Relaxed structures: Ti3CrAl2C2

In Ti3CrAl2C2, one Ti atom in 12 (site 3 of 3) was replaced by Sc, V or Zr. All runs used one cell of 32 atoms, in which the atoms and the lattice relaxed.

Sc substituting for Ti (site 3 of 3) in Ti3CrAl2C2 (P3m1), 1 in 12, relaxed in r2SCAN:
{"group": "P3m1", "cell": {"a": 6.026, "c": 13.469}, "sites": [["Al", "1a", 0, 0, 0.8306], ["Al", "1b", "1/3", "2/3", 0.3156], ["Al", "3d", 0.3433, 0.1716, 0.3111], ["Al", "3d", 0.5008, 0.0015, 0.8312], ["C", "1c", "2/3", "1/3", 0.0864], ["C", "1c", "2/3", "1/3", 0.5744], ["C", "3d", 0.1664, 0.3328, 0.0873], ["C", "3d", 0.1698, 0.3396, 0.577], ["Cr", "1a", 0, 0, 0.1612], ["Cr", "3d", 0.5003, 0.0006, 0.1596], ["Sc", "1a", 0, 0, 0.4782], ["Ti", "1b", "1/3", "2/3", 0.0009], ["Ti", "1b", "1/3", "2/3", 0.6628], ["Ti", "3d", 0.001, 0.5005, 0.4884], ["Ti", "3d", 0.3327, 0.1663, 0.6602], ["Ti", "3d", 0.3329, 0.1664, 0.0009]]}

Sc substituting for Ti (site 3 of 3) in Ti3CrAl2C2 (P3m1), 1 in 12, relaxed in PBEsol:
{"group": "P3m1", "cell": {"a": 5.987, "c": 13.413}, "sites": [["Al", "1a", 0, 0, 0.8304], ["Al", "1b", "1/3", "2/3", 0.3158], ["Al", "3d", 0.3425, 0.1713, 0.3115], ["Al", "3d", 0.5007, 0.0013, 0.8309], ["C", "1c", "2/3", "1/3", 0.0864], ["C", "1c", "2/3", "1/3", 0.5744], ["C", "3d", 0.1664, 0.3329, 0.0871], ["C", "3d", 0.1696, 0.3391, 0.5768], ["Cr", "1a", 0, 0, 0.1612], ["Cr", "3d", 0.5002, 0.0004, 0.1598], ["Sc", "1a", 0, 0, 0.4788], ["Ti", "1b", "1/3", "2/3", 0.0006], ["Ti", "1b", "1/3", "2/3", 0.6627], ["Ti", "3d", 0.001, 0.5005, 0.4888], ["Ti", "3d", 0.3329, 0.1665, 0.6601], ["Ti", "3d", 0.333, 0.1665, 0.0007]]}

Sc substituting for Ti (site 3 of 3) in Ti3CrAl2C2 (P3m1), 1 in 12, relaxed in HSE06:
{"group": "P3m1", "cell": {"a": 6.013, "c": 13.367}, "sites": [["Al", "1a", 0, 0, 0.8308], ["Al", "1b", "1/3", "2/3", 0.3143], ["Al", "3d", 0.3425, 0.1713, 0.3096], ["Al", "3d", 0.501, 0.002, 0.8316], ["C", "1c", "2/3", "1/3", 0.0873], ["C", "1c", "2/3", "1/3", 0.5743], ["C", "3d", 0.1664, 0.3328, 0.0881], ["C", "3d", 0.1701, 0.3401, 0.577], ["Cr", "1a", 0, 0, 0.1604], ["Cr", "3d", 0.5001, 0.0003, 0.1589], ["Sc", "1a", 0, 0, 0.4775], ["Ti", "1b", "1/3", "2/3", 0.0028], ["Ti", "1b", "1/3", "2/3", 0.6625], ["Ti", "3d", 0.0008, 0.5004, 0.4882], ["Ti", "3d", 0.3326, 0.1663, 0.6596], ["Ti", "3d", 0.333, 0.1665, 0.0028]]}

V substituting for Ti (site 3 of 3) in Ti3CrAl2C2 (P3m1), 1 in 12, relaxed in r2SCAN:
{"group": "P3m1", "cell": {"a": 5.974, "c": 13.35}, "sites": [["Al", "1a", 0, 0, 0.8302], ["Al", "1b", "1/3", "2/3", 0.3145], ["Al", "3d", 0.0002, 0.5001, 0.8297], ["Al", "3d", 0.3266, 0.1633, 0.3173], ["C", "1c", "2/3", "1/3", 0.0895], ["C", "1c", "2/3", "1/3", 0.5726], ["C", "3d", 0.1647, 0.3294, 0.5707], ["C", "3d", 0.1668, 0.3336, 0.0888], ["Cr", "1a", 0, 0, 0.1624], ["Cr", "3d", 0.0004, 0.5002, 0.1639], ["Ti", "1b", "1/3", "2/3", 0.0012], ["Ti", "1b", "1/3", "2/3", 0.6572], ["Ti", "3d", 0.3327, 0.1664, 0.6589], ["Ti", "3d", 0.3337, 0.1669, 0.0008], ["Ti", "3d", 0.5003, 0.0007, 0.4835], ["V", "1a", 0, 0, 0.4894]]}

V substituting for Ti (site 3 of 3) in Ti3CrAl2C2 (P3m1), 1 in 12, relaxed in PBEsol:
{"group": "P3m1", "cell": {"a": 5.941, "c": 13.284}, "sites": [["Al", "1a", 0, 0, 0.8302], ["Al", "1b", "1/3", "2/3", 0.3147], ["Al", "3d", 0.0002, 0.5001, 0.8297], ["Al", "3d", 0.3271, 0.1635, 0.3174], ["C", "1c", "2/3", "1/3", 0.0893], ["C", "1c", "2/3", "1/3", 0.5726], ["C", "3d", 0.1648, 0.3296, 0.5707], ["C", "3d", 0.1668, 0.3336, 0.0887], ["Cr", "1a", 0, 0, 0.1624], ["Cr", "3d", 0.0003, 0.5001, 0.1638], ["Ti", "1b", "1/3", "2/3", 0.0011], ["Ti", "1b", "1/3", "2/3", 0.657], ["Ti", "3d", 0.3326, 0.1663, 0.6588], ["Ti", "3d", 0.3337, 0.1668, 0.0008], ["Ti", "3d", 0.5004, 0.0008, 0.4837], ["V", "1a", 0, 0, 0.4895]]}

V substituting for Ti (site 3 of 3) in Ti3CrAl2C2 (P3m1), 1 in 12, relaxed in HSE06:
{"group": "P3m1", "cell": {"a": 5.953, "c": 13.252}, "sites": [["Al", "1a", 0, 0, 0.8304], ["Al", "1b", "1/3", "2/3", 0.3133], ["Al", "3d", 0.0004, 0.5002, 0.8299], ["Al", "3d", 0.3273, 0.1637, 0.3163], ["C", "1c", "2/3", "1/3", 0.0901], ["C", "1c", "2/3", "1/3", 0.5724], ["C", "3d", 0.1645, 0.3291, 0.5703], ["C", "3d", 0.1667, 0.3334, 0.0895], ["Cr", "1a", 0, 0, 0.1625], ["Cr", "3d", 0.0002, 0.5001, 0.1639], ["Ti", "1b", "1/3", "2/3", 0.0028], ["Ti", "1b", "1/3", "2/3", 0.6564], ["Ti", "3d", 0.3325, 0.1662, 0.6582], ["Ti", "3d", 0.3338, 0.1669, 0.0023], ["Ti", "3d", 0.5003, 0.0007, 0.4831], ["V", "1a", 0, 0, 0.4894]]}

Zr substituting for Ti (site 3 of 3) in Ti3CrAl2C2 (P3m1), 1 in 12, relaxed in r2SCAN:
{"group": "P3m1", "cell": {"a": 6.038, "c": 13.449}, "sites": [["Al", "1a", 0, 0, 0.8309], ["Al", "1b", "1/3", "2/3", 0.3155], ["Al", "3d", 0.3472, 0.1736, 0.3107], ["Al", "3d", 0.5006, 0.0012, 0.8314], ["C", "1c", "2/3", "1/3", 0.0861], ["C", "1c", "2/3", "1/3", 0.5748], ["C", "3d", 0.1664, 0.3328, 0.0875], ["C", "3d", 0.1695, 0.339, 0.5771], ["Cr", "1a", 0, 0, 0.1621], ["Cr", "3d", 0.5004, 0.0008, 0.1594], ["Ti", "1b", "1/3", "2/3", 0.0009], ["Ti", "1b", "1/3", "2/3", 0.6625], ["Ti", "3d", 0.0001, 0.5001, 0.4879], ["Ti", "3d", 0.3324, 0.1662, 0.001], ["Ti", "3d", 0.3337, 0.1669, 0.6608], ["Zr", "1a", 0, 0, 0.4771]]}

Zr substituting for Ti (site 3 of 3) in Ti3CrAl2C2 (P3m1), 1 in 12, relaxed in PBEsol:
{"group": "P3m1", "cell": {"a": 5.999, "c": 13.394}, "sites": [["Al", "1a", 0, 0, 0.8307], ["Al", "1b", "1/3", "2/3", 0.3157], ["Al", "3d", 0.346, 0.173, 0.3109], ["Al", "3d", 0.5005, 0.0011, 0.8312], ["C", "1c", "2/3", "1/3", 0.0861], ["C", "1c", "2/3", "1/3", 0.5747], ["C", "3d", 0.1664, 0.3328, 0.0872], ["C", "3d", 0.1694, 0.3389, 0.5771], ["Cr", "1a", 0, 0, 0.162], ["Cr", "3d", 0.5003, 0.0006, 0.1597], ["Ti", "1b", "1/3", "2/3", 0.0006], ["Ti", "1b", "1/3", "2/3", 0.6625], ["Ti", "3d", 0.0003, 0.5001, 0.4883], ["Ti", "3d", 0.3325, 0.1663, 0.0008], ["Ti", "3d", 0.3339, 0.167, 0.6607], ["Zr", "1a", 0, 0, 0.4778]]}

Zr substituting for Ti (site 3 of 3) in Ti3CrAl2C2 (P3m1), 1 in 12, relaxed in HSE06:
{"group": "P3m1", "cell": {"a": 6.025, "c": 13.343}, "sites": [["Al", "1a", 0, 0, 0.8312], ["Al", "1b", "1/3", "2/3", 0.3141], ["Al", "3d", 0.3461, 0.173, 0.3094], ["Al", "3d", 0.5008, 0.0017, 0.8318], ["C", "1c", "2/3", "1/3", 0.087], ["C", "1c", "2/3", "1/3", 0.5745], ["C", "3d", 0.1665, 0.3329, 0.0884], ["C", "3d", 0.1696, 0.3393, 0.577], ["Cr", "1a", 0, 0, 0.1614], ["Cr", "3d", 0.5003, 0.0007, 0.1588], ["Ti", "1b", "1/3", "2/3", 0.0027], ["Ti", "1b", "1/3", "2/3", 0.6619], ["Ti", "3d", 0.0004, 0.5002, 0.4876], ["Ti", "3d", 0.3324, 0.1662, 0.0031], ["Ti", "3d", 0.3337, 0.1668, 0.66], ["Zr", "1a", 0, 0, 0.4766]]}
